Relaxed structures: Pt2Ag3

In Pt2Ag3, one Ag atom in 21 (next to 6 Ag and 6 Pt) was replaced by Cu, Zn or Cd. All runs used one cell of 35 atoms, in which the atoms and the lattice relaxed.

Cu substituting for Ag (next to 6 Ag and 6 Pt) in Pt2Ag3 (R-3m), 1 in 21, relaxed in r2SCAN:
{"group": "R-3", "cell": {"a": 7.414, "c": 35.398}, "sites": [["Ag", "6c", 0, 0, 0.2001], ["Ag", "18f", 0.0466, 0.8087, 0.4661], ["Ag", "18f", 0.0476, 0.8095, 0.8674], ["Ag", "18f", 0.0508, 0.8089, 0.6667], ["Cu", "3a", 0, 0, 0], ["Pt", "6c", 0, 0, 0.3994], ["Pt", "18f", 0.047, 0.8122, 0.0651], ["Pt", "18f", 0.0488, 0.8106, 0.2671]]}

Cu substituting for Ag (next to 6 Ag and 6 Pt) in Pt2Ag3 (R-3m), 1 in 21, relaxed in PBEsol:
{"group": "R-3", "cell": {"a": 7.357, "c": 35.003}, "sites": [["Ag", "6c", 0, 0, 0.2001], ["Ag", "18f", 0.0467, 0.238, 0.4662], ["Ag", "18f", 0.0476, 0.2381, 0.8673], ["Ag", "18f", 0.0506, 0.2417, 0.6667], ["Cu", "3a", 0, 0, 0], ["Pt", "6c", 0, 0, 0.3995], ["Pt", "18f", 0.047, 0.2351, 0.0653], ["Pt", "18f", 0.0486, 0.2382, 0.267]]}

Zn substituting for Ag (next to 6 Ag and 6 Pt) in Pt2Ag3 (R-3m), 1 in 21, relaxed in r2SCAN:
{"group": "R-3", "cell": {"a": 7.428, "c": 35.358}, "sites": [["Ag", "6c", 0, 0, 0.2001], ["Ag", "18f", 0.0469, 0.2382, 0.4662], ["Ag", "18f", 0.0476, 0.238, 0.8674], ["Ag", "18f", 0.0491, 0.2398, 0.6666], ["Pt", "6c", 0, 0, 0.3996], ["Pt", "18f", 0.0471, 0.2352, 0.0648], ["Pt", "18f", 0.0488, 0.2381, 0.267], ["Zn", "3a", 0, 0, 0]]}

Zn substituting for Ag (next to 6 Ag and 6 Pt) in Pt2Ag3 (R-3m), 1 in 21, relaxed in PBEsol:
{"group": "R-3", "cell": {"a": 7.37, "c": 34.98}, "sites": [["Ag", "6c", 0, 0, 0.2001], ["Ag", "18f", 0.047, 0.2381, 0.4662], ["Ag", "18f", 0.0476, 0.238, 0.8673], ["Ag", "18f", 0.0491, 0.2399, 0.6667], ["Pt", "6c", 0, 0, 0.3996], ["Pt", "18f", 0.0471, 0.2357, 0.0651], ["Pt", "18f", 0.0485, 0.2382, 0.267], ["Zn", "3a", 0, 0, 0]]}

Cd substituting for Ag (next to 6 Ag and 6 Pt) in Pt2Ag3 (R-3m), 1 in 21, relaxed in r2SCAN:
{"group": "R-3", "cell": {"a": 7.445, "c": 35.503}, "sites": [["Ag", "6c", 0, 0, 0.2003], ["Ag", "18f", 0.046, 0.8098, 0.6666], ["Ag", "18f", 0.0476, 0.8097, 0.8671], ["Ag", "18f", 0.048, 0.8097, 0.4664], ["Cd", "3a", 0, 0, 0], ["Pt", "6c", 0, 0, 0.3999], ["Pt", "18f", 0.0475, 0.8096, 0.2669], ["Pt", "18f", 0.0478, 0.8088, 0.0661]]}

Cd substituting for Ag (next to 6 Ag and 6 Pt) in Pt2Ag3 (R-3m), 1 in 21, relaxed in PBEsol:
{"group": "R-3", "cell": {"a": 7.386, "c": 35.114}, "sites": [["Ag", "6c", 0, 0, 0.2003], ["Ag", "18f", 0.0462, 0.2364, 0.6666], ["Ag", "18f", 0.0476, 0.2379, 0.867], ["Ag", "18f", 0.0481, 0.2383, 0.4665], ["Cd", "3a", 0, 0, 0], ["Pt", "6c", 0, 0, 0.3999], ["Pt", "18f", 0.0474, 0.238, 0.2668], ["Pt", "18f", 0.0478, 0.239, 0.0663]]}
